Relaxed structures: Pt3Al

In Pt3Al, a fraction x of the Al atoms was replaced by Ga. Every composition used one cell of 12 atoms with 3 of these sites, and the atoms and the lattice relaxed.

Pt3Al (R-3m), relaxed in r2SCAN (our DFT code):
{"group": "R-3m", "cell": {"a": 5.502, "c": 6.733}, "sites": [["Al", "3a", 0, 0, 0], ["Pt", "9e", 0, 0.5, 0]]}

Pt3Al (R-3m), relaxed in PBEsol (our DFT code):
{"group": "R-3m", "cell": {"a": 5.48, "c": 6.707}, "sites": [["Al", "3a", 0, 0, 0], ["Pt", "9e", 0, 0.5, 0]]}

Pt3Al (R-3m), relaxed in AM05 (VASP):
{"group": "R-3m", "cell": {"a": 5.467, "c": 6.691}, "sites": [["Al", "3a", 0, 0, 0], ["Pt", "9e", 0, 0.5, 0]]}

Pt3Al (R-3m), relaxed in mBEEF (VASP):
{"group": "R-3m", "cell": {"a": 5.426, "c": 6.641}, "sites": [["Al", "3a", 0, 0, 0], ["Pt", "9e", 0, 0.5, 0]]}

Pt3Al (R-3m), relaxed in HSE06 (our DFT code):
{"group": "R-3m", "cell": {"a": 5.488, "c": 6.713}, "sites": [["Al", "3a", 0, 0, 0], ["Pt", "9e", 0, 0.5, 0]]}

Pt3Al (R-3m), relaxed in HSE12s (our DFT code):
{"group": "R-3m", "cell": {"a": 5.478, "c": 6.699}, "sites": [["Al", "3a", 0, 0, 0], ["Pt", "9e", 0, 0.5, 0]]}

Pt9Al2Ga (P-3m1), relaxed in AM05 (VASP):
{"group": "P-3m1", "cell": {"a": 5.474, "c": 6.7}, "sites": [["Al", "2d", "1/3", "2/3", 0.6656], ["Ga", "1a", 0, 0, 0], ["Pt", "3e", 0, 0.5, 0], ["Pt", "6i", 0.1672, 0.3345, 0.3347]]}

Pt9Al2Ga (P-3m1), relaxed in mBEEF (VASP):
{"group": "P-3m1", "cell": {"a": 5.432, "c": 6.652}, "sites": [["Al", "2d", "1/3", "2/3", 0.6659], ["Ga", "1a", 0, 0, 0], ["Pt", "3e", 0, 0.5, 0], ["Pt", "6i", 0.1673, 0.3346, 0.3349]]}

Pt9Al2Ga (P-3m1), relaxed in HSE06 (our DFT code):
{"group": "P-3m1", "cell": {"a": 5.498, "c": 6.724}, "sites": [["Al", "2d", "1/3", "2/3", 0.6656], ["Ga", "1a", 0, 0, 0], ["Pt", "3e", 0, 0.5, 0], ["Pt", "6i", 0.1673, 0.3346, 0.3349]]}

Pt9Al2Ga (P-3m1), relaxed in HSE12s (our DFT code):
{"group": "P-3m1", "cell": {"a": 5.488, "c": 6.711}, "sites": [["Al", "2d", "1/3", "2/3", 0.6655], ["Ga", "1a", 0, 0, 0], ["Pt", "3e", 0, 0.5, 0], ["Pt", "6i", 0.1673, 0.3346, 0.3348]]}

Pt9AlGa2 (P-3m1), relaxed in PBEsol (our DFT code):
{"group": "P-3m1", "cell": {"a": 5.495, "c": 6.725}, "sites": [["Al", "1a", 0, 0, 0], ["Ga", "2d", "1/3", "2/3", 0.6667], ["Pt", "3e", 0, 0.5, 0], ["Pt", "6i", 0.166, 0.3321, 0.3318]]}

Pt9AlGa2 (P-3m1), relaxed in AM05 (VASP):
{"group": "P-3m1", "cell": {"a": 5.482, "c": 6.709}, "sites": [["Al", "1a", 0, 0, 0], ["Ga", "2d", "1/3", "2/3", 0.6668], ["Pt", "3e", 0, 0.5, 0], ["Pt", "6i", 0.1661, 0.3321, 0.3318]]}

Pt9AlGa2 (P-3m1), relaxed in mBEEF (VASP):
{"group": "P-3m1", "cell": {"a": 5.439, "c": 6.667}, "sites": [["Al", "1a", 0, 0, 0], ["Ga", "2d", "1/3", "2/3", 0.6636], ["Pt", "3e", 0, 0.5, 0], ["Pt", "6i", 0.1659, 0.3318, 0.3312]]}

Pt9AlGa2 (P-3m1), relaxed in HSE06 (our DFT code):
{"group": "P-3m1", "cell": {"a": 5.508, "c": 6.737}, "sites": [["Al", "1a", 0, 0, 0], ["Ga", "2d", "1/3", "2/3", 0.6666], ["Pt", "3e", 0, 0.5, 0], ["Pt", "6i", 0.166, 0.3319, 0.3316]]}

Pt3Ga (R-3m), relaxed in r2SCAN (our DFT code):
{"group": "R-3m", "cell": {"a": 5.528, "c": 6.767}, "sites": [["Ga", "3a", 0, 0, 0], ["Pt", "9e", 0, 0.5, 0]]}

Pt3Ga (R-3m), relaxed in AM05 (VASP):
{"group": "R-3m", "cell": {"a": 5.488, "c": 6.719}, "sites": [["Ga", "3a", 0, 0, 0], ["Pt", "9e", 0, 0.5, 0]]}

Pt3Ga (R-3m), relaxed in mBEEF (VASP):
{"group": "R-3m", "cell": {"a": 5.461, "c": 6.667}, "sites": [["Ga", "3a", 0, 0, 0], ["Pt", "9e", 0, 0.5, 0]]}

Pt3Ga (R-3m), relaxed in HSE06 (our DFT code):
{"group": "R-3m", "cell": {"a": 5.517, "c": 6.749}, "sites": [["Ga", "3a", 0, 0, 0], ["Pt", "9e", 0, 0.5, 0]]}
